Computed properties of PbGeSi6C6Sn2 (Pm)

PbGeSi6C6Sn2 was built from GeSi3C3Sn (Pm; itself made from SiC by substitution) by replacing 50% of the Ge by Pb in an ordered pattern.

The DFT code relaxed the cell in PBE, with the DFT code's soft PAW datasets, plane waves to 420 eV, Gaussian smearing of 0.1 eV. A copy was also relaxed with the machine-learned potential PET-OMAD-S and r2SCAN.

Computing times, on virtual CPUs of a shared Intel Xeon (Granite Rapids) server
Method | k-points | One run
PBE | 6×10×3 | 5.4 min on 1 CPU
r2SCAN | 6×10×3 | 2.5 min on 1 CPU
PET-OMAD-S | n/a | under 1 s on 1 CPU
One run is the wall time to compute the 16-atom cell from scratch, at fixed geometry with those k-points, plus any analysis of its bands, orbitals and charges, which differs between methods.

The density of states is a broadened average over interpolated bands, and can be 20% or more from the value at the Fermi level itself. The formation energy's elemental references include diamond-cubic C.

The crystal is monoclinic (Pm). Its primitive cell in fractional coordinates:
a, b, c = 5.359, 3.24, 14.868 Å; α, β, γ = 90°, 89.93°, 90°
C 0.629 0 0.0118
C 0.1411 0 0.5063
C 0.132 0.5 0.2974
C 0.5798 0 0.3694
C 0.124 0 0.1253
C 0.6218 0.5 0.1875
Si 0.5881 0.5 0.9404
Si 0.9862 0 0.0075
Si 0.4817 0 0.4918
Si 0.4823 0.5 0.3065
Si 0.4939 0 0.1283
Si 0.9928 0.5 0.1831
Pb 0.0983 0.5 0.8525
Ge 0.586 0.5 0.6142
Sn 0.0774 0.5 0.6032
Sn 0.9855 0 0.3748

Method | Formation energy (eV/atom) | Volume per atom (Å³) | Density of states within 0.4 eV of E_F (states/eV per atom)
PBE | 0.287 | 16.14 | 0.16
PET-OMAD-S | 0.267 | 15.58 | n/a
r2SCAN | 0.259 | 15.71 | 0.14

It has no band gap in PBE.

At 0 K, PET-OMAD-S finds almost no stiffness against one strain. In PBE it is unstable against its elements.